Relaxed structures: CaWO4

The amount of Sr in CaWO4 was varied, by putting it in place of one Ca atom in cells of 48 and 24 atoms. In each cell the atoms and the lattice relaxed.

Sr substituting for Ca in CaWO4 (I41/a), 12.5% Sr, relaxed in r2SCAN (VASP):
{"group": "I-4", "cell": {"a": 7.471, "c": 22.864}, "sites": [["Ca", "2a", 0, 0, 0], ["Ca", "2b", 0, 0, 0.5], ["Ca", "2c", 0, 0.5, 0.25], ["Ca", "8g", 0.249, 0.7491, 0.1243], ["O", "8g", 0.0403, 0.6982, 0.043], ["O", "8g", 0.0408, 0.6969, 0.5432], ["O", "8g", 0.0477, 0.1917, 0.7947], ["O", "8g", 0.0484, 0.7919, 0.4201], ["O", "8g", 0.0502, 0.1979, 0.2918], ["O", "8g", 0.0511, 0.7945, 0.919], ["O", "8g", 0.0546, 0.2986, 0.1662], ["O", "8g", 0.0561, 0.2859, 0.6656], ["Sr", "2d", 0, 0.5, 0.75], ["W", "4e", 0, 0, 0.2499], ["W", "4f", 0, 0.5, 0.0001], ["W", "8g", 0.2473, 0.7478, 0.3779]]}

Sr substituting for Ca in CaWO4 (I41/a), 12.5% Sr, relaxed in PBEsol (VASP):
{"group": "I-4", "cell": {"a": 7.435, "c": 22.65}, "sites": [["Ca", "2a", 0, 0, 0], ["Ca", "2b", 0, 0, 0.5], ["Ca", "2c", 0, 0.5, 0.25], ["Ca", "8g", 0.2489, 0.7491, 0.1242], ["O", "8g", 0.0383, 0.6997, 0.0436], ["O", "8g", 0.0388, 0.6983, 0.5438], ["O", "8g", 0.0464, 0.7905, 0.4209], ["O", "8g", 0.0471, 0.1929, 0.7951], ["O", "8g", 0.0491, 0.7931, 0.9196], ["O", "8g", 0.0498, 0.1996, 0.2923], ["O", "8g", 0.0536, 0.2977, 0.1665], ["O", "8g", 0.0554, 0.2841, 0.6661], ["Sr", "2d", 0, 0.5, 0.75], ["W", "4e", 0, 0, 0.2501], ["W", "4f", 0, 0.5, 0.0001], ["W", "8g", 0.2473, 0.7477, 0.3782]]}

Sr substituting for Ca in CaWO4 (I41/a), 12.5% Sr, relaxed in BEEF-vdW (VASP):
{"group": "I-4", "cell": {"a": 7.587, "c": 23.39}, "sites": [["Ca", "2a", 0, 0, 0], ["Ca", "2b", 0, 0, 0.5], ["Ca", "2c", 0, 0.5, 0.25], ["Ca", "8g", 0.2488, 0.251, 0.3759], ["O", "8g", 0.0458, 0.6949, 0.0421], ["O", "8g", 0.0462, 0.6943, 0.5423], ["O", "8g", 0.0503, 0.19, 0.7941], ["O", "8g", 0.0519, 0.1945, 0.2909], ["O", "8g", 0.0521, 0.796, 0.419], ["O", "8g", 0.0552, 0.7979, 0.9183], ["O", "8g", 0.057, 0.3014, 0.1657], ["O", "8g", 0.0572, 0.2907, 0.6649], ["Sr", "2d", 0, 0.5, 0.75], ["W", "4e", 0, 0, 0.2493], ["W", "4f", 0, 0.5, 0.5001], ["W", "8g", 0.2476, 0.7485, 0.3773]]}

Sr substituting for Ca in CaWO4 (I41/a), 25% Sr, relaxed in r2SCAN (VASP):
24
Lattice="-2.6537 -2.6538 5.7467 2.6537 2.6538 5.7467 -5.3083 5.3085 0" pbc="T T T"
Ca -0.01 0.01 0
O -1.359 0.805 1.908
O -3.918 4.539 1.852
Sr -5.308 2.654 2.88
O -1.868 4.004 3.833
O -3.441 6.613 3.833
O -1.871 -1.249 3.896
O -3.437 1.249 3.896
O -0.806 1.308 4.752
O -4.472 4.084 4.794
W -0.023 0.033 5.748
Ca -2.644 2.644 5.746
W 0.023 5.275 5.748
O -1.3 -0.779 6.719
O -4.008 0.78 6.719
O -1.233 4.439 6.726
O -4.076 6.178 6.726
O -4.045 3.424 7.599
O -1.295 1.849 7.655
Ca -2.654 0 8.614
W -5.308 2.654 8.617
W 0 2.654 8.617
O -1.848 1.346 10.499
O -3.491 3.879 10.541

Sr substituting for Ca in CaWO4 (I41/a), 25% Sr, relaxed in PBEsol (VASP):
24
Lattice="-2.6376 -2.6414 5.6946 2.6376 2.6414 5.6946 -5.2851 5.2928 0" pbc="T T T"
Ca -0.01 0.011 0.001
O -3.901 4.516 1.829
O -1.35 0.817 1.878
Sr -5.283 2.649 2.853
W -2.645 5.29 2.855
O -1.847 3.985 3.813
O -3.443 6.595 3.813
O -1.844 -1.24 3.873
O -3.436 1.245 3.873
O -0.817 1.308 4.696
O -4.434 4.076 4.737
W -0.024 0.035 5.691
Ca -2.633 2.635 5.695
W 0.019 5.253 5.691
O -1.295 -0.786 6.666
O -3.986 0.791 6.666
O -1.228 4.409 6.678
O -4.062 6.172 6.678
O -4.026 3.423 7.523
O -1.293 1.83 7.573
Ca -2.64 0.002 8.535
W -0.002 2.644 8.538
O -1.826 1.338 10.391
O -3.494 3.863 10.432

Sr substituting for Ca in CaWO4 (I41/a), 25% Sr, relaxed in BEEF-vdW (VASP):
24
Lattice="-2.6912 -2.6942 5.887 2.6912 2.6942 5.887 -5.3897 5.3956 0" pbc="T T T"
O -3.988 4.645 1.915
O -1.382 0.779 1.982
Sr -5.388 2.7 2.947
W -2.693 0.002 2.961
O -1.93 4.072 3.904
O -3.463 6.715 3.904
O -1.928 -1.281 3.977
O -3.458 1.285 3.977
O -0.789 1.326 4.885
O -4.578 4.135 4.93
W -0.018 0.029 5.884
Ca -2.683 2.688 5.888
Ca 2.679 2.703 5.888
W 0.014 5.363 5.884
O -1.315 -0.754 6.87
O -4.071 0.758 6.87
O -1.27 4.55 6.86
O -4.123 6.238 6.86
O -4.096 3.449 7.802
O -1.313 1.919 7.869
Ca -2.693 0.002 8.825
W -5.388 2.7 8.818
O -1.906 1.371 10.772
O -3.507 3.959 10.817
